Crystal record: Ba4Cr6WO16 (Fmm2)

The starting structure is that of Sr4Al6WO16 (I-43m), with Al replaced by Cr, and Sr replaced by Ba.

VASP relaxed the atoms and the lattice in PBE+U, with PBE PAW potentials (O, Cr_pv, Ba_sv_GW, W_sv), a 520 eV cutoff, Gaussian smearing of 0.05 eV, U = 3.7 eV on Cr d, U = 6.2 eV on W d and 3×3×3 k-points along the computed cell's own vectors. r2SCAN was run once at that geometry, with no U, from the same starting spins. Its potential for Cr has the 3p shell in the core. The spins are collinear and spin–orbit coupling is left out, so no moment has an orbital part. An atom's moment is the part within a sphere round it, so the atoms' moments needn't add up to the cell's. In a test, such moments on V to Ni lay typically 0.2 to 0.4 μB from measured ordered moments. In a test, a search of spin orders like the one below ended with antiparallel spins for three in four known antiferromagnets, and with parallel ones for seven in eight ferromagnets.

Computing times, on virtual CPUs of a shared Intel Xeon server
Method | k-points | Work | Runs | Total CPU time
PBE+U (VASP) | 3×3×3 | 1 cell of 27 atoms, relaxed | 11 | 18 h
r2SCAN (VASP) | 3×3×3 | 1 cell of 27 atoms, fixed geometry | 1 | 1.8 h
A total includes any relaxation, mostly from another method's geometry, and further runs for band edges, spin states, other properties or references, whose cells and meshes can differ.

A machine-learned potential finds that the relaxed structure, once disturbed, distorts and gains about 7 meV per atom or more. The PBE+U formation energy is against the pure elements, each relaxed by the same method but with no U on Cr or W. It includes the fitted corrections of Wang et al. (2021) that the Materials Project uses: −0.687 eV for each O, −1.999 eV for each Cr and −4.438 eV for each W. In a test on known compounds, such values lay typically 0.05 eV per atom from measured enthalpies, and over 0.18 in one case of ten. It doesn't show whether the crystal is stable against other compounds.

The crystal is orthorhombic (Fmm2). Its 27-atom cell in extended XYZ format, in Å:
27
Lattice="-5.0305 5.0305 5.2074 5.0305 -5.0305 5.2074 5.0369 5.0369 -5.2074" pbc="T T T"
O -0.008 3.235 6.992
O 0.013 3.356 3.4
O -0.007 6.712 3.4
O 1.653 1.653 5.161
O 1.802 5.045 1.785
O 6.712 -0.007 3.4
O 3.384 3.384 -0.046
O 3.235 -0.008 6.992
O -1.668 1.668 5.135
O 3.356 0.013 3.4
O 1.668 -1.668 5.135
O 3.988 3.988 4.248
O -1.051 1.051 1.122
O 1.051 -1.051 1.122
O 1.049 1.049 -0.959
O 5.045 1.802 1.785
Cr 5.04 2.485 -0.013
Cr 0.003 5.034 2.553
Cr 2.485 5.04 -0.013
Cr -0.003 2.552 5.194
Cr 5.034 0.003 2.553
Cr 2.552 -0.003 5.194
Ba 2.49 -2.49 7.817
Ba 2.466 2.466 7.84
Ba 2.571 2.571 2.633
Ba -2.49 2.49 7.817
W 0 0 0.084

Spin moments in μB, in the same order of atoms:
PBE+U: 0.00 −0.01 −0.01 0.00 0.00 0.01 0.00 0.00 0.00 0.01 0.00 0.00 0.00 0.00 0.00 0.00 2.78 2.84 −2.78 2.78 −2.84 −2.78 0.00 0.00 0.00 0.00 0.00
r2SCAN: 0.00 0.02 0.02 0.00 0.00 −0.02 0.00 0.00 0.00 −0.02 0.00 0.00 0.00 0.00 0.00 0.00 2.64 2.73 −2.64 2.64 −2.73 −2.64 0.00 0.00 0.00 0.00 0.00

Property | Method and value
Net spin moment of the 27-atom cell | PBE+U gives 0.00 μB, r2SCAN gives 0.00 μB
Formation energy | PBE+U gives −2.384 eV/atom
Volume | PBE+U gives 19.55 Å³ per atom

In PBE+U the state given has antiparallel spins that cancel, and a gap at the computed k-points. Its spins started with sizes of 4 μB on Cr. The crystal was first relaxed from a start with parallel spins, and two other patterns of signs were then tried at that geometry. The lower lay 77 meV per atom of Cr below the first state, so it was relaxed in its turn and is the one given. The first had parallel spins, with a net moment of 18.00 μB for this cell. An order that wasn't tried may lie lower. The relaxation kept the symmetry of the atoms and their starting spins. Any distortions of under 0.02 Å were then averaged out. The crystal started in the space group I-43m and ended in Fmm2. That change may belong to this one state at 0 K, and need not be seen in a sample.